Relaxed structures: Ag2HgGeTe4

In Ag2HgGeTe4, every Te atom was replaced by S or Se. Each began in the structure of Ag2HgGeTe4, and the atoms and the lattice relaxed within its symmetry.

Ag2HgGeTe4 (I-42m), relaxed in PBEsol (our DFT code):
{"group": "I-42m", "cell": {"a": 6.333, "c": 12.47}, "sites": [["Ag", "4d", 0, 0.5, 0.25], ["Ge", "2b", 0, 0, 0.5], ["Hg", "2a", 0, 0, 0], ["Te", "8i", 0.2351, 0.2351, 0.6269]]}

Ag2HgGeTe4 (I-42m), relaxed in HSE12 (our DFT code):
{"group": "I-42m", "cell": {"a": 6.328, "c": 12.854}, "sites": [["Ag", "4d", 0, 0.5, 0.25], ["Ge", "2b", 0, 0, 0.5], ["Hg", "2a", 0, 0, 0], ["Te", "8i", 0.2319, 0.2319, 0.6222]]}

Ag2HgGeTe4 (I-42m), relaxed in HSE06 (our DFT code):
{"group": "I-42m", "cell": {"a": 6.348, "c": 12.835}, "sites": [["Ag", "4d", 0, 0.5, 0.25], ["Ge", "2b", 0, 0, 0.5], ["Hg", "2a", 0, 0, 0], ["Te", "8i", 0.232, 0.232, 0.6228]]}

Ag2HgGeTe4 (I-42m), relaxed in BLYP+D3(BJ) (SIESTA):
{"group": "I-42m", "cell": {"a": 6.403, "c": 12.669}, "sites": [["Ag", "4d", 0, 0.5, 0.25], ["Ge", "2b", 0, 0, 0.5], ["Hg", "2a", 0, 0, 0], ["Te", "8i", 0.2357, 0.2357, 0.6262]]}

Ag2HgGeS4 (I-42m), relaxed in PBEsol (our DFT code):
{"group": "I-42m", "cell": {"a": 5.6, "c": 11.443}, "sites": [["Ag", "4d", 0, 0.5, 0.25], ["Ge", "2b", 0, 0, 0.5], ["Hg", "2a", 0, 0, 0], ["S", "8i", 0.2257, 0.2257, 0.6193]]}

Ag2HgGeS4 (I-42m), relaxed in HSE12 (our DFT code):
{"group": "I-42m", "cell": {"a": 5.61, "c": 11.826}, "sites": [["Ag", "4d", 0, 0.5, 0.25], ["Ge", "2b", 0, 0, 0.5], ["Hg", "2a", 0, 0, 0], ["S", "8i", 0.2233, 0.2233, 0.6141]]}

Ag2HgGeS4 (I-42m), relaxed in BLYP+D3(BJ) (SIESTA):
{"group": "I-42m", "cell": {"a": 5.676, "c": 11.715}, "sites": [["Ag", "4d", 0, 0.5, 0.25], ["Ge", "2b", 0, 0, 0.5], ["Hg", "2a", 0, 0, 0], ["S", "8i", 0.2254, 0.2254, 0.6189]]}

Ag2HgGeSe4 (I-42m), relaxed in r2SCAN (our DFT code):
{"group": "I-42m", "cell": {"a": 5.924, "c": 12.127}, "sites": [["Ag", "4d", 0, 0.5, 0.25], ["Ge", "2b", 0, 0, 0.5], ["Hg", "2a", 0, 0, 0], ["Se", "8i", 0.2267, 0.2267, 0.6195]]}

Ag2HgGeSe4 (I-42m), relaxed in PBEsol (our DFT code):
{"group": "I-42m", "cell": {"a": 5.9, "c": 11.878}, "sites": [["Ag", "4d", 0, 0.5, 0.25], ["Ge", "2b", 0, 0, 0.5], ["Hg", "2a", 0, 0, 0], ["Se", "8i", 0.2292, 0.2292, 0.6223]]}

Ag2HgGeSe4 (I-42m), relaxed in HSE12 (our DFT code):
{"group": "I-42m", "cell": {"a": 5.888, "c": 12.287}, "sites": [["Ag", "4d", 0, 0.5, 0.25], ["Ge", "2b", 0, 0, 0.5], ["Hg", "2a", 0, 0, 0], ["Se", "8i", 0.2266, 0.2266, 0.6171]]}

Ag2HgGeSe4 (I-42m), relaxed in HSE06 (our DFT code):
{"group": "I-42m", "cell": {"a": 5.905, "c": 12.273}, "sites": [["Ag", "4d", 0, 0.5, 0.25], ["Ge", "2b", 0, 0, 0.5], ["Hg", "2a", 0, 0, 0], ["Se", "8i", 0.2267, 0.2267, 0.6176]]}

Ag2HgGeSe4 (I-42m), relaxed in BLYP+D3(BJ) (SIESTA):
{"group": "I-42m", "cell": {"a": 5.947, "c": 12.238}, "sites": [["Ag", "4d", 0, 0.5, 0.25], ["Ge", "2b", 0, 0, 0.5], ["Hg", "2a", 0, 0, 0], ["Se", "8i", 0.2295, 0.2295, 0.6212]]}
